Trigonal TiVCSi from first principles

The starting structure is a calculated one, made by putting other elements into a structure from the Materials Project or the Crystallography Open Database and relaxing it with the learned potential PET-OMat.

Structure relaxed by r2SCAN in our DFT code. Relaxed separately: PBEsol (our DFT code).

Computing times, on virtual CPUs of a shared AMD EPYC server
Method | k-points | One run
r2SCAN (our DFT code) | 15×15×3 | 37 s on 1 CPU
PBEsol (our DFT code) | 15×15×3 | 30 s on 1 CPU
rSCAN (GPAW) | 15×15×3 | not given
rMS-RPBEl (VASP) | 15×15×3 | not given
HSE06 (our DFT code) | 12×12×3 | 50 s on 4 CPUs
HISS (our DFT code) | 12×12×3 | 68 s on 4 CPUs
One run is the wall time to compute the 8-atom cell from scratch, at fixed geometry with those k-points, plus any analysis of its bands, orbitals and charges, which differs between methods.

The formation energy's elemental references include diamond-cubic C. The resistivity is only the part that phonons cause in a perfect, ordered crystal, by the Boltzmann equation with harmonic phonons and no thermal expansion. In tests, half of 74 compounds measured 1.1 to 2 times r2SCAN's value, or 1.2 to 2.1 times PBEsol's, in part from their defects. A quarter measured more, carbides often several times as much, and a few about a third less than was computed. The mean over directions is the inverse of the mean conductivity, and is near a polycrystal's value.

The crystal is trigonal (P-3m1). Its primitive cell in extended XYZ format, in Å:
8
Lattice="2.9948 0 0 -1.4974 2.5936 0 0 0 12.3624" pbc="T T T"
C 0 0 0
C 0 0 6.181
Si 0 1.729 9.144
Si 1.497 0.865 3.219
Ti 0 1.729 1.189
Ti 1.497 0.865 11.174
V 0 1.729 5.099
V 1.497 0.865 7.264

Method | Formation energy (eV/atom) | Volume per atom (Å³) | Resistivity from phonons at 300 K (mean over directions), in μΩ cm | Bulk modulus (GPa)
r2SCAN | −0.754 | 12.00 | 19.0 | n/a
PBEsol | −0.766 | 11.78 | 15.3 | 197

It has no band gap in r2SCAN, and the states at the Fermi level are mainly V d and Ti d. It has none in HSE06 or HISS either.

At 0 K, r2SCAN finds no imaginary vibration in a supercell of 400 atoms.